Relaxed structures: CsYTl2I6

In CsYTl2I6, a fraction x of the Tl atoms was replaced by In. Every composition used one cell of 10 atoms with 2 of these sites, and the atoms and the lattice relaxed.

CsYTl2I6 (R3), relaxed in r2SCAN:
{"group": "R3", "cell": {"a": 8.727, "c": 23.026}, "sites": [["Cs", "3a", 0, 0, 0.003], ["I", "9b", 0.05, 0.3721, 0.1118], ["I", "9b", 0.078, 0.7044, 0.2676], ["Tl", "3a", 0, 0, 0.1933], ["Tl", "3a", 0, 0, 0.7128], ["Y", "3a", 0, 0, 0.5186]]}

CsYTl2I6 (R3), relaxed in PBEsol:
{"group": "R3", "cell": {"a": 8.554, "c": 22.508}, "sites": [["Cs", "3a", 0, 0, 0.0003], ["I", "9b", 0.0491, 0.3695, 0.1112], ["I", "9b", 0.0831, 0.714, 0.2695], ["Tl", "3a", 0, 0, 0.1918], ["Tl", "3a", 0, 0, 0.7132], ["Y", "3a", 0, 0, 0.519]]}

CsYTl2I6 (R3), relaxed in r2SCAN+SOC:
{"group": "R3", "cell": {"a": 8.694, "c": 23.055}, "sites": [["Cs", "3a", 0, 0, 0.9968], ["I", "9b", 0.0084, 0.2941, 0.5546], ["I", "9b", 0.0375, 0.6251, 0.0655], ["Tl", "3a", 0, 0, 0.2879], ["Tl", "3a", 0, 0, 0.8076], ["Y", "3a", 0, 0, 0.4811]]}

CsYTlInI6 (R3), relaxed in PBEsol:
{"group": "R3", "cell": {"a": 8.484, "c": 22.66}, "sites": [["Cs", "3a", 0, 0, 0.9978], ["I", "9b", 0.0075, 0.2967, 0.5543], ["I", "9b", 0.0288, 0.6131, 0.0647], ["In", "3a", 0, 0, 0.8098], ["Tl", "3a", 0, 0, 0.2888], ["Y", "3a", 0, 0, 0.4804]]}

CsYTlInI6 (R3), relaxed in r2SCAN+SOC:
{"group": "R3", "cell": {"a": 8.634, "c": 23.193}, "sites": [["Cs", "3a", 0, 0, 0.0051], ["I", "9b", 0.0427, 0.3746, 0.113], ["I", "9b", 0.0786, 0.7139, 0.267], ["In", "3a", 0, 0, 0.1914], ["Tl", "3a", 0, 0, 0.7105], ["Y", "3a", 0, 0, 0.5192]]}

CsYIn2I6 (R3), relaxed in r2SCAN+SOC:
{"group": "R3", "cell": {"a": 8.633, "c": 23.121}, "sites": [["Cs", "3a", 0, 0, 0.0044], ["I", "9b", 0.0424, 0.3738, 0.113], ["I", "9b", 0.0814, 0.716, 0.268], ["In", "3a", 0, 0, 0.1916], ["In", "3a", 0, 0, 0.7088], ["Y", "3a", 0, 0, 0.5187]]}
